Relaxed structures: Ga3Al2Sb5

In Ga3Al2Sb5, every Ga atom was replaced by B or In. Each began in the structure of Ga3Al2Sb5, and the atoms and the lattice relaxed within its symmetry.

B3Al2Sb5 (Imm2), relaxed in PBEsol (VASP):
{"group": "Imm2", "cell": {"a": 3.904, "b": 20.232, "c": 5.545}, "sites": [["Al", "4d", 0, 0.1966, 0.993], ["B", "2a", 0, 0, 0.9942], ["B", "4d", 0, 0.4141, 0.9967], ["Sb", "2b", 0, 0.5, 0.728], ["Sb", "4d", 0, 0.0869, 0.7272], ["Sb", "4d", 0, 0.3157, 0.7969]]}

In3Al2Sb5 (Imm2), relaxed in r2SCAN (VASP):
{"group": "Imm2", "cell": {"a": 4.528, "b": 22.654, "c": 6.393}, "sites": [["Al", "4d", 0, 0.2027, 0.998], ["In", "2a", 0, 0, 0.0019], ["In", "4d", 0, 0.3949, 0.0001], ["Sb", "2b", 0, 0.5, 0.7622], ["Sb", "4d", 0, 0.1052, 0.7627], ["Sb", "4d", 0, 0.2947, 0.7321]]}

In3Al2Sb5 (Imm2), relaxed in PBEsol (VASP):
{"group": "Imm2", "cell": {"a": 4.512, "b": 22.541, "c": 6.364}, "sites": [["Al", "4d", 0, 0.2027, 0.9986], ["In", "2a", 0, 0, 0.0018], ["In", "4d", 0, 0.395, 0.0001], ["Sb", "2b", 0, 0.5, 0.7617], ["Sb", "4d", 0, 0.105, 0.7621], ["Sb", "4d", 0, 0.2948, 0.7325]]}

In3Al2Sb5 (Imm2), held on the lattice of Ga3Al2Sb5, relaxed in r2SCAN (VASP):
{"group": "Imm2", "cell": {"a": 4.358, "b": 21.766, "c": 6.149}, "sites": [["Al", "4d", 0, 0.2973, 0.9996], ["In", "2b", 0, 0.5, 0.9995], ["In", "4d", 0, 0.1058, 0.0012], ["Sb", "2a", 0, 0, 0.2362], ["Sb", "4d", 0, 0.2061, 0.2694], ["Sb", "4d", 0, 0.3946, 0.2369]]}

In3Al2Sb5 (Imm2), held on the lattice of Ga3Al2Sb5, relaxed in PBEsol (VASP):
{"group": "Imm2", "cell": {"a": 4.346, "b": 21.7, "c": 6.127}, "sites": [["Al", "4d", 0, 0.2025, 0.0007], ["In", "2a", 0, 0, 0.0007], ["In", "4d", 0, 0.3941, 0.9986], ["Sb", "2b", 0, 0.5, 0.7637], ["Sb", "4d", 0, 0.1051, 0.7624], ["Sb", "4d", 0, 0.294, 0.731]]}
